Computed properties of Sc6Bi2P (P-62m)

Sc6Bi2P was derived from Ti6Bi2P (P-62m) by replacing Ti by Sc.

We optimised the atoms and lattice with plane-wave r2SCAN in VASP, keeping the symmetry. We then ran all-electron LDA (FLEUR) on the result. For comparison we relaxed it with PBEsol (VASP) and the machine-learned potential MACE-MPA-0.

Computing times, on virtual CPUs of a shared Intel Xeon server
Method | k-points | One run
r2SCAN (VASP) | 5×5×9 | not given
PBEsol (VASP) | 5×5×9 | not given
LDA (FLEUR) | 5×5×9 | 7.9 min on 6 CPUs
SCAN+rVV10 (VASP) | 5×5×9 | not given
MACE-MPA-0 | n/a | under 1 s on 1 CPU
One run is the wall time to compute the 9-atom cell from scratch, at fixed geometry with those k-points, plus any analysis of its bands, orbitals and charges, which differs between methods.

The formation energy's elemental references include orthorhombic P. Optical values are for the mean permittivity over polarisations, from direct transitions, broadened by 0.1 eV or more, and lack excitons, local fields and phonons. They have a k-mesh of their own (8×8×12), which can leave them a few per cent off. Free electrons have Gaussian fillings of 0.2 eV here, and an assumed damping of 0.1 eV. In tests on known metals, the reflectance of orange or red light was typically 5 points off, but up to 30 in coloured ones such as copper and gold. In tests on known crystals, the index and extinction at 193 nm were typically 0.1 off, and at times 0.6. The density of states is a broadened average over interpolated bands, and can be 20% or more from the value at the Fermi level itself.

{"space_group": "P-62m (No. 189)", "abc_angstrom": [7.699, 7.699, 3.936], "angles": [90, 90, 120], "sites": [["P", "1b", 0, 0, 0.5], ["Sc", "3f", 0, 0.7633, 0], ["Sc", "3g", 0, 0.3858, 0.5], ["Bi", "2c", 0.3333, 0.6667, 0]]}

Property | Method and value
Formation energy (eV/atom) | r2SCAN gives −0.825, PBEsol gives −0.787, MACE-MPA-0 gives −0.714
Volume per atom (Å³) | r2SCAN gives 22.45, PBEsol gives 21.73, MACE-MPA-0 gives 22.29
Reflectance at 589 nm (%) | r2SCAN gives 41.4, PBEsol gives 37.1
Refractive index at 589 nm | r2SCAN gives 2.34, PBEsol gives 2.63
Extinction coefficient at 193 nm | r2SCAN gives 2.24, PBEsol gives 2.18
Bulk modulus (GPa) | MACE-MPA-0 gives 68
Density of states at E_F (states/eV per atom) | r2SCAN gives 1.09, PBEsol gives 1.36, LDA gives 1.42

It has no band gap in r2SCAN, and the states at the Fermi level are mainly Sc d.

At 0 K, MACE-MPA-0 finds no imaginary vibration in a supercell of 18 atoms.